Relaxed structures: ScCu4In3O8

Biaxial strain was applied to ScCu4In3O8 in the (001) plane. Positive strain is tensile. Indices refer to the conventional cell of the ordered crystal (C2/m). The atoms and the rest of the lattice relaxed, so that the only stress is the imposed one.

ScCu4In3O8 (C2/m), -1.6% biaxial strain in the (001) plane, relaxed in PBE (GPAW):
{"group": "C2/m", "cell": {"a": 11.636, "b": 3.264, "c": 11.669, "beta": 97.69}, "sites": [["Cu", "4i", 0.2478, 0, 0.1163], ["Cu", "4i", 0.2487, 0.5, 0.3745], ["In", "2d", 0, 0.5, 0.5], ["In", "4i", 0.0022, 0, 0.753], ["O", "4i", 0.0878, 0, 0.0906], ["O", "4i", 0.0891, 0.5, 0.344], ["O", "4i", 0.0916, 0, 0.597], ["O", "4i", 0.0918, 0.5, 0.8522], ["Sc", "2b", 0, 0.5, 0]]}

ScCu4In3O8 (C2/m), -0.8% biaxial strain in the (001) plane, relaxed in PBE (GPAW):
{"group": "C2/m", "cell": {"a": 11.73, "b": 3.291, "c": 11.599, "beta": 98.64}, "sites": [["Cu", "4i", 0.2479, 0, 0.1169], ["Cu", "4i", 0.2489, 0.5, 0.3745], ["In", "2d", 0, 0.5, 0.5], ["In", "4i", 0.002, 0, 0.7531], ["O", "4i", 0.088, 0, 0.0918], ["O", "4i", 0.0894, 0.5, 0.3453], ["O", "4i", 0.0916, 0, 0.5984], ["O", "4i", 0.0918, 0.5, 0.8535], ["Sc", "2b", 0, 0.5, 0]]}

ScCu4In3O8 (C2/m), +0.8% biaxial strain in the (001) plane, relaxed in PBE (GPAW):
{"group": "C2/m", "cell": {"a": 11.919, "b": 3.344, "c": 11.455, "beta": 100.28}, "sites": [["Cu", "4i", 0.2479, 0, 0.1183], ["Cu", "4i", 0.249, 0.5, 0.374], ["In", "2d", 0, 0.5, 0.5], ["In", "4i", 0.0019, 0, 0.7531], ["O", "4i", 0.0886, 0, 0.0938], ["O", "4i", 0.0899, 0.5, 0.3474], ["O", "4i", 0.092, 0, 0.6006], ["O", "4i", 0.0923, 0.5, 0.8557], ["Sc", "2b", 0, 0.5, 0]]}

ScCu4In3O8 (C2/m), +1.6% biaxial strain in the (001) plane, relaxed in PBE (GPAW):
{"group": "C2/m", "cell": {"a": 12.014, "b": 3.37, "c": 11.383, "beta": 101.03}, "sites": [["Cu", "4i", 0.2479, 0, 0.1189], ["Cu", "4i", 0.249, 0.5, 0.3738], ["In", "2d", 0, 0.5, 0.5], ["In", "4i", 0.0018, 0, 0.7532], ["O", "4i", 0.0888, 0, 0.0947], ["O", "4i", 0.0902, 0.5, 0.3483], ["O", "4i", 0.0922, 0, 0.6016], ["O", "4i", 0.0926, 0.5, 0.8568], ["Sc", "2b", 0, 0.5, 0]]}

ScCu4In3O8 (C2/m), +1.6% biaxial strain in the (001) plane, other dimensions held, relaxed in PBE (GPAW):
{"group": "C2/m", "cell": {"a": 12.013, "b": 3.37, "c": 11.531, "beta": 99.62}, "sites": [["Cu", "4i", 0.2479, 0, 0.1183], ["Cu", "4i", 0.249, 0.5, 0.374], ["In", "2d", 0, 0.5, 0.5], ["In", "4i", 0.0018, 0, 0.7531], ["O", "4i", 0.0886, 0, 0.0928], ["O", "4i", 0.09, 0.5, 0.3465], ["O", "4i", 0.092, 0, 0.5997], ["O", "4i", 0.0922, 0.5, 0.8549], ["Sc", "2b", 0, 0.5, 0]]}
